TiTaNb2C4 (I-4m2)

This crystal was modelled from HfTaNb2C4 (I-4m2; itself made from TaC by substitution) by replacing Hf by Ti.

Method
Structure relaxed by PBEsol in a DFT program. Relaxed separately: the machine-learned potential PET-OMAD-S.

Computing times, on virtual CPUs of a shared Intel Xeon (Granite Rapids) server
Method | k-points | One run
PBEsol | 11×11×11 | 2 min on 1 CPU
r2SCAN | 11×11×11 | 2.2 min on 1 CPU
PET-OMAD-S | n/a | under 1 s on 1 CPU
One run is the wall time to compute the 8-atom cell from scratch, at fixed geometry with those k-points, plus any analysis of its bands, orbitals and charges, which differs between methods.

The formation energy's elemental references include diamond-cubic C. The resistivity is only the part that phonons cause in a perfect, ordered crystal, by the Boltzmann equation with harmonic phonons and no thermal expansion. In tests, half of 39 compounds measured 1.2 to 2 times PBEsol's, in part from their defects. A third measured more, carbides often several times as much, and a few somewhat less. Spin-orbit coupling is left out, and can matter with Ta: in tests with Ta, W, Re, Ir and Pt, leaving it out put the resistivity 4 to 36% low. The mean over directions is the inverse of the mean conductivity, and is near a polycrystal's value.

Structure
data_TiTaNb2C4
_symmetry_space_group_name_H-M 'I-4m2'
_symmetry_Int_Tables_number 119
_cell_length_a 4.416
_cell_length_b 4.416
_cell_length_c 8.81
_cell_angle_alpha 90
_cell_angle_beta 90
_cell_angle_gamma 90
loop_
_atom_site_label
_atom_site_fract_x
_atom_site_fract_y
_atom_site_fract_z
C1 0 0 0.2486
C2 0 0.5 0.0043
Nb1 0 0 0.5
Nb2 0.5 0 0.25
Ti1 0 0.5 0.25
Ta1 0 0 0

Properties
Property | Method and value
Formation energy (eV/atom) | PBEsol gives −0.754, PET-OMAD-S gives −0.759
Volume per atom (Å³) | PBEsol gives 10.74, PET-OMAD-S gives 10.73
Resistivity from phonons at 300 K (mean over directions), in μΩ cm | PBEsol gives 18.4
Bulk modulus (GPa) | PBEsol gives 316, PET-OMAD-S gives 274

It has no band gap in PBEsol.

Stability
At 0 K, PBEsol finds no imaginary vibration in a supercell of 216 atoms.